Relaxed structures: TbFe2Si2

In TbFe2Si2, one Si atom in 10 was replaced by Al, Ga or Ge. All runs used one cell of 25 atoms, in which the atoms and the lattice relaxed.

Al substituting for Si in TbFe2Si2 (I4/mmm), 1 in 10, spin-polarized, not the ground state, relaxed in PBEsol:
{"group": "I4", "cell": {"a": 8.765, "c": 9.44}, "sites": [["Al", "2a", 0, 0, 0.8318], ["Fe", "4b", 0, 0.5, 0.4498], ["Fe", "8c", 0.1002, 0.2003, 0.4483], ["Fe", "8c", 0.1023, 0.2055, 0.9552], ["Si", "2a", 0, 0, 0.5622], ["Si", "8c", 0.0998, 0.6999, 0.3322], ["Si", "8c", 0.101, 0.6987, 0.0674], ["Tb", "2a", 0, 0, 0.1967], ["Tb", "8c", 0.1006, 0.6978, 0.6994]]}

Ga substituting for Si in TbFe2Si2 (I4/mmm), 1 in 10, spin-polarized, not the ground state, relaxed in PBEsol:
{"group": "I4", "cell": {"a": 8.741, "c": 9.471}, "sites": [["Fe", "4b", 0, 0.5, 0.4509], ["Fe", "8c", 0.1005, 0.2018, 0.9542], ["Fe", "8c", 0.1007, 0.2014, 0.4483], ["Ga", "2a", 0, 0, 0.8217], ["Si", "2a", 0, 0, 0.5594], ["Si", "8c", 0.1005, 0.6991, 0.3331], ["Si", "8c", 0.1008, 0.6989, 0.0689], ["Tb", "2a", 0, 0, 0.2016], ["Tb", "8c", 0.1006, 0.6981, 0.6994]]}

Ge substituting for Si in TbFe2Si2 (I4/mmm), 1 in 10, spin-polarized, not the ground state, relaxed in PBEsol:
{"group": "I4", "cell": {"a": 8.745, "c": 9.437}, "sites": [["Fe", "4b", 0, 0.5, 0.4507], ["Fe", "8c", 0.1006, 0.2012, 0.4491], ["Fe", "8c", 0.1007, 0.2017, 0.9528], ["Ge", "2a", 0, 0, 0.8265], ["Si", "2a", 0, 0, 0.5602], ["Si", "8c", 0.1002, 0.6993, 0.3333], ["Si", "8c", 0.1002, 0.6996, 0.0682], ["Tb", "2a", 0, 0, 0.2019], ["Tb", "8c", 0.1003, 0.6987, 0.6992]]}
